Relaxed structures: Fe2CoZn

The amount of Cr in Fe2CoZn was varied, by putting it in place of one Fe atom in cells of 32, 16 and 8 atoms. In each cell the atoms and the lattice relaxed.

Cr substituting for Fe in Fe2CoZn (P4/mmm), 25% Cr, spin-polarized, relaxed in PBE (doubtful):
8
Lattice="-3.5872 3.6107 0 -3.5872 -3.6107 0 3.5872 0 3.6817" pbc="T T T"
Cr -3.587 -1.805 0
Fe -5.381 0 0
Fe -1.794 0 0
Fe -3.587 1.805 0
Zn -1.794 -1.805 1.841
Co -3.587 0 1.841
Co 0 0 1.841
Zn -1.794 1.805 1.841
